Relaxed structures: MgScZnIn

Films of MgScZnIn with (110) faces were cut to different thicknesses. Each has the bulk's composition, and bare surfaces. The in-plane lattice was held at the bulk's, and all atoms relaxed.

The (110) surface of MgScZnIn (F-43m), 7.2 Å film, relaxed in r2SCAN:
12
Lattice="6.8287 0 0 0 4.8286 0 0 0 17.7928" pbc="T T F"
In 1.732 0 6.19
Mg 0.002 2.414 6.389
Zn 5.077 0 6.571
Sc 3.385 2.414 6.593
Sc 0.121 0 8.896
Mg 3.341 0 8.896
Zn 1.65 2.414 8.896
In 5.223 2.414 8.896
Zn 5.077 0 11.222
Sc 3.385 2.414 11.2
Mg 0.002 2.414 11.404
In 1.732 0 11.603

The (110) surface of MgScZnIn (F-43m), 7.2 Å film, relaxed in PBEsol:
12
Lattice="6.7785 0 0 0 4.7931 0 0 0 17.7928" pbc="T T F"
In 1.729 0 6.224
Mg 0.001 2.397 6.392
Zn 5.033 0 6.595
Sc 3.367 2.397 6.62
Sc 0.113 0 8.896
Mg 3.308 0 8.896
Zn 1.633 2.397 8.896
In 5.189 2.397 8.896
Zn 5.033 0 11.197
Sc 3.367 2.397 11.173
Mg 0.001 2.397 11.401
In 1.729 0 11.569

The (110) surface of MgScZnIn (F-43m), 12.0 Å film, relaxed in r2SCAN:
20
Lattice="6.8287 0 0 0 4.8286 0 0 0 22.5855" pbc="T T F"
In 1.734 0 6.111
Mg 6.822 2.414 6.342
Zn 5.044 0 6.486
Sc 3.369 2.414 6.601
Sc 0.076 0 8.798
Mg 3.381 0 8.864
Zn 1.674 2.414 8.879
In 5.187 2.414 8.89
In 1.681 0 11.293
Zn 5.181 0 11.293
Mg 0.014 2.414 11.293
Sc 3.423 2.414 11.293
Mg 3.381 0 13.722
Zn 1.674 2.414 13.706
In 5.187 2.414 13.696
Sc 0.076 0 13.787
Sc 3.369 2.414 15.984
Zn 5.044 0 16.099
Mg 6.822 2.414 16.244
In 1.734 0 16.475

The (110) surface of MgScZnIn (F-43m), 12.0 Å film, relaxed in PBEsol:
20
Lattice="6.7785 0 0 0 4.7931 0 0 0 22.5855" pbc="T T F"
In 1.728 0 6.17
Mg 6.769 2.397 6.364
Zn 5.005 0 6.531
Sc 3.352 2.397 6.634
Sc 0.068 0 8.828
Mg 3.353 0 8.88
Zn 1.663 2.397 8.89
In 5.147 2.397 8.905
In 1.675 0 11.293
Zn 5.134 0 11.293
Mg 0.015 2.397 11.293
Sc 3.4 2.397 11.293
Mg 3.353 0 13.706
Zn 1.663 2.397 13.696
In 5.147 2.397 13.68
Sc 0.068 0 13.758
Sc 3.352 2.397 15.952
Zn 5.005 0 16.054
Mg 6.769 2.397 16.221
In 1.728 0 16.416

The (110) surface of MgScZnIn (F-43m), 16.8 Å film, relaxed in r2SCAN:
28
Lattice="6.8287 0 0 0 4.8286 0 0 0 27.3783" pbc="T T F"
In 1.719 0 6.084
Mg 6.81 2.414 6.315
Zn 5.055 0 6.451
Sc 3.366 2.414 6.574
Sc 0.069 0 8.786
Mg 3.373 0 8.816
Zn 1.674 2.414 8.851
In 5.178 2.414 8.873
Zn 5.146 0 11.22
In 1.704 0 11.26
Mg 0.013 2.414 11.28
Sc 3.425 2.414 11.285
Sc 0.007 0 13.689
Mg 3.43 0 13.689
Zn 1.715 2.414 13.689
In 5.142 2.414 13.689
In 1.704 0 16.119
Mg 0.013 2.414 16.098
Sc 3.425 2.414 16.094
Zn 5.146 0 16.158
Zn 1.674 2.414 18.528
In 5.178 2.414 18.506
Sc 0.069 0 18.593
Mg 3.373 0 18.562
Sc 3.366 2.414 20.804
Zn 5.055 0 20.927
Mg 6.81 2.414 21.064
In 1.719 0 21.295

The (110) surface of MgScZnIn (F-43m), 16.8 Å film, relaxed in PBEsol:
28
Lattice="6.7785 0 0 0 4.7931 0 0 0 27.3783" pbc="T T F"
In 1.714 0 6.16
Mg 6.756 2.397 6.353
Zn 5.013 0 6.512
Sc 3.349 2.397 6.628
Sc 0.064 0 8.832
Mg 3.345 0 8.852
Zn 1.661 2.397 8.88
In 5.139 2.397 8.906
Zn 5.104 0 11.243
In 1.694 0 11.279
Mg 0.014 2.397 11.296
Sc 3.4 2.397 11.3
Sc 0.009 0 13.689
Mg 3.407 0 13.689
Zn 1.706 2.397 13.689
In 5.104 2.397 13.689
In 1.694 0 16.099
Zn 5.104 0 16.136
Mg 0.014 2.397 16.082
Sc 3.4 2.397 16.078
Sc 0.064 0 18.547
Mg 3.345 0 18.527
Zn 1.661 2.397 18.498
In 5.139 2.397 18.473
Sc 3.349 2.397 20.751
Zn 5.013 0 20.866
Mg 6.756 2.397 21.025
In 1.714 0 21.219

The (110) surface of MgScZnIn (F-43m), 21.6 Å film, relaxed in r2SCAN:
36
Lattice="6.8287 0 0 0 4.8286 0 0 0 32.171" pbc="T T F"
In 1.715 0 6.062
Mg 6.806 2.414 6.292
Zn 5.051 0 6.419
Sc 3.364 2.414 6.551
Sc 0.065 0 8.751
Mg 3.371 0 8.785
Zn 1.677 2.414 8.833
In 5.17 2.414 8.854
In 1.694 0 11.222
Zn 5.15 0 11.185
Mg 0.008 2.414 11.256
Sc 3.421 2.414 11.27
Mg 3.425 0 13.641
Sc 0.01 0 13.665
Zn 1.715 2.414 13.673
In 5.138 2.414 13.677
In 1.719 0 16.086
Zn 5.128 0 16.086
Mg 0.013 2.414 16.086
Sc 3.423 2.414 16.086
Sc 0.01 0 18.506
Mg 3.425 0 18.53
Zn 1.715 2.414 18.498
In 5.138 2.414 18.494
In 1.694 0 20.949
Mg 0.008 2.414 20.915
Sc 3.421 2.414 20.901
Zn 5.15 0 20.986
Zn 1.677 2.414 23.338
In 5.17 2.414 23.317
Sc 0.065 0 23.42
Mg 3.371 0 23.386
Sc 3.364 2.414 25.62
Zn 5.051 0 25.752
Mg 6.806 2.414 25.879
In 1.715 0 26.109

The (110) surface of MgScZnIn (F-43m), 21.6 Å film, relaxed in PBEsol:
36
Lattice="6.7785 0 0 0 4.7931 0 0 0 32.171" pbc="T T F"
In 1.71 0 6.153
Mg 6.751 2.397 6.346
Zn 5.01 0 6.495
Sc 3.347 2.397 6.62
Sc 0.059 0 8.812
Mg 3.343 0 8.836
Zn 1.663 2.397 8.878
In 5.13 2.397 8.903
Zn 5.109 0 11.221
In 1.683 0 11.258
Mg 0.009 2.397 11.29
Sc 3.396 2.397 11.303
Sc 0.012 0 13.683
Mg 3.402 0 13.658
Zn 1.705 2.397 13.689
In 5.1 2.397 13.693
In 1.708 0 16.086
Zn 5.092 0 16.086
Mg 0.014 2.397 16.086
Sc 3.4 2.397 16.086
Sc 0.012 0 18.488
Mg 3.402 0 18.513
Zn 1.705 2.397 18.482
In 5.1 2.397 18.478
In 1.683 0 20.913
Zn 5.109 0 20.95
Mg 0.009 2.397 20.881
Sc 3.396 2.397 20.868
Mg 3.343 0 23.335
Zn 1.663 2.397 23.293
In 5.13 2.397 23.268
Sc 0.059 0 23.359
Sc 3.347 2.397 25.551
Zn 5.01 0 25.676
Mg 6.751 2.397 25.825
In 1.71 0 26.018
